Relaxed structures: TaNb5C2N4

Biaxial strain was applied to TaNb5C2N4 in the (010) plane. Positive strain is tensile. Indices refer to the conventional cell of the ordered crystal (C2/m). The atoms and the rest of the lattice relaxed, so that the only stress is the imposed one.

TaNb5C2N4 (C2/m), relaxed in PBE (VASP):
{"group": "C2/m", "cell": {"a": 16.33, "b": 3.134, "c": 5.454, "beta": 109.25}, "sites": [["C", "4i", 0.0797, 0, 0.749], ["N", "4i", 0.086, 0.5, 0.2555], ["N", "4i", 0.2454, 0, 0.2504], ["Nb", "2a", 0, 0, 0], ["Nb", "4i", 0.1637, 0.5, 0.9792], ["Nb", "4i", 0.1675, 0, 0.5248], ["Ta", "2d", 0, 0.5, 0.5]]}

TaNb5C2N4 (C2/m), -1.6% biaxial strain in the (010) plane, relaxed in r2SCAN (VASP):
{"group": "C2/m", "cell": {"a": 16.106, "b": 3.163, "c": 5.35, "beta": 109.37}, "sites": [["C", "4i", 0.0791, 0, 0.7478], ["N", "4i", 0.0861, 0.5, 0.2558], ["N", "4i", 0.2447, 0, 0.2488], ["Nb", "2a", 0, 0, 0], ["Nb", "4i", 0.163, 0.5, 0.9768], ["Nb", "4i", 0.1681, 0, 0.5262], ["Ta", "2d", 0, 0.5, 0.5]]}

TaNb5C2N4 (C2/m), -1.6% biaxial strain in the (010) plane, relaxed in PBE (VASP):
{"group": "C2/m", "cell": {"a": 16.069, "b": 3.173, "c": 5.366, "beta": 109.25}, "sites": [["C", "4i", 0.0803, 0, 0.7478], ["N", "4i", 0.086, 0.5, 0.2547], ["N", "4i", 0.2456, 0, 0.2482], ["Nb", "2a", 0, 0, 0], ["Nb", "4i", 0.1635, 0.5, 0.9799], ["Nb", "4i", 0.1684, 0, 0.5215], ["Ta", "2d", 0, 0.5, 0.5]]}

TaNb5C2N4 (C2/m), -0.8% biaxial strain in the (010) plane, relaxed in r2SCAN (VASP):
{"group": "C2/m", "cell": {"a": 16.237, "b": 3.144, "c": 5.393, "beta": 109.37}, "sites": [["C", "4i", 0.0788, 0, 0.7489], ["N", "4i", 0.0861, 0.5, 0.2562], ["N", "4i", 0.2446, 0, 0.2505], ["Nb", "2a", 0, 0, 0], ["Nb", "4i", 0.1633, 0.5, 0.9768], ["Nb", "4i", 0.1675, 0, 0.5277], ["Ta", "2d", 0, 0.5, 0.5]]}

TaNb5C2N4 (C2/m), -0.8% biaxial strain in the (010) plane, relaxed in PBE (VASP):
{"group": "C2/m", "cell": {"a": 16.199, "b": 3.153, "c": 5.41, "beta": 109.25}, "sites": [["C", "4i", 0.0799, 0, 0.7484], ["N", "4i", 0.086, 0.5, 0.255], ["N", "4i", 0.2455, 0, 0.2494], ["Nb", "2a", 0, 0, 0], ["Nb", "4i", 0.1636, 0.5, 0.9794], ["Nb", "4i", 0.1679, 0, 0.5231], ["Ta", "2d", 0, 0.5, 0.5]]}

TaNb5C2N4 (C2/m), +0.8% biaxial strain in the (010) plane, relaxed in r2SCAN (VASP):
{"group": "C2/m", "cell": {"a": 16.499, "b": 3.107, "c": 5.48, "beta": 109.37}, "sites": [["C", "4i", 0.0782, 0, 0.7505], ["N", "4i", 0.0861, 0.5, 0.2576], ["N", "4i", 0.2446, 0, 0.2525], ["Nb", "2a", 0, 0, 0], ["Nb", "4i", 0.1637, 0.5, 0.9768], ["Nb", "4i", 0.1666, 0, 0.5309], ["Ta", "2d", 0, 0.5, 0.5]]}

TaNb5C2N4 (C2/m), +0.8% biaxial strain in the (010) plane, relaxed in PBE (VASP):
{"group": "C2/m", "cell": {"a": 16.461, "b": 3.116, "c": 5.497, "beta": 109.25}, "sites": [["C", "4i", 0.0794, 0, 0.7498], ["N", "4i", 0.086, 0.5, 0.2562], ["N", "4i", 0.2454, 0, 0.2513], ["Nb", "2a", 0, 0, 0], ["Nb", "4i", 0.1639, 0.5, 0.9792], ["Nb", "4i", 0.167, 0, 0.5265], ["Ta", "2d", 0, 0.5, 0.5]]}

TaNb5C2N4 (C2/m), +1.6% biaxial strain in the (010) plane, relaxed in r2SCAN (VASP):
{"group": "C2/m", "cell": {"a": 16.63, "b": 3.089, "c": 5.524, "beta": 109.37}, "sites": [["C", "4i", 0.0779, 0, 0.7513], ["N", "4i", 0.0861, 0.5, 0.2587], ["N", "4i", 0.2446, 0, 0.2531], ["Nb", "2a", 0, 0, 0], ["Nb", "4i", 0.1639, 0.5, 0.9771], ["Nb", "4i", 0.1661, 0, 0.5328], ["Ta", "2d", 0, 0.5, 0.5]]}

TaNb5C2N4 (C2/m), +1.6% biaxial strain in the (010) plane, relaxed in PBE (VASP):
{"group": "C2/m", "cell": {"a": 16.591, "b": 3.098, "c": 5.541, "beta": 109.25}, "sites": [["C", "4i", 0.0791, 0, 0.7506], ["N", "4i", 0.0861, 0.5, 0.2571], ["N", "4i", 0.2454, 0, 0.2521], ["Nb", "2a", 0, 0, 0], ["Nb", "4i", 0.1641, 0.5, 0.9796], ["Nb", "4i", 0.1665, 0, 0.5286], ["Ta", "2d", 0, 0.5, 0.5]]}

TaNb5C2N4 (C2/m), +1.6% biaxial strain in the (010) plane, other dimensions held, relaxed in r2SCAN (VASP):
{"group": "C2/m", "cell": {"a": 16.63, "b": 3.125, "c": 5.524, "beta": 109.37}, "sites": [["C", "4i", 0.0779, 0, 0.7504], ["N", "4i", 0.086, 0.5, 0.2587], ["N", "4i", 0.2448, 0, 0.2523], ["Nb", "2a", 0, 0, 0], ["Nb", "4i", 0.1633, 0.5, 0.9758], ["Nb", "4i", 0.1665, 0, 0.5329], ["Ta", "2d", 0, 0.5, 0.5]]}

TaNb5C2N4 (C2/m), +1.6% biaxial strain in the (010) plane, other dimensions held, relaxed in PBE (VASP):
{"group": "C2/m", "cell": {"a": 16.591, "b": 3.134, "c": 5.541, "beta": 109.25}, "sites": [["C", "4i", 0.0792, 0, 0.7498], ["N", "4i", 0.086, 0.5, 0.257], ["N", "4i", 0.2456, 0, 0.2514], ["Nb", "2a", 0, 0, 0], ["Nb", "4i", 0.1636, 0.5, 0.9785], ["Nb", "4i", 0.1669, 0, 0.5283], ["Ta", "2d", 0, 0.5, 0.5]]}
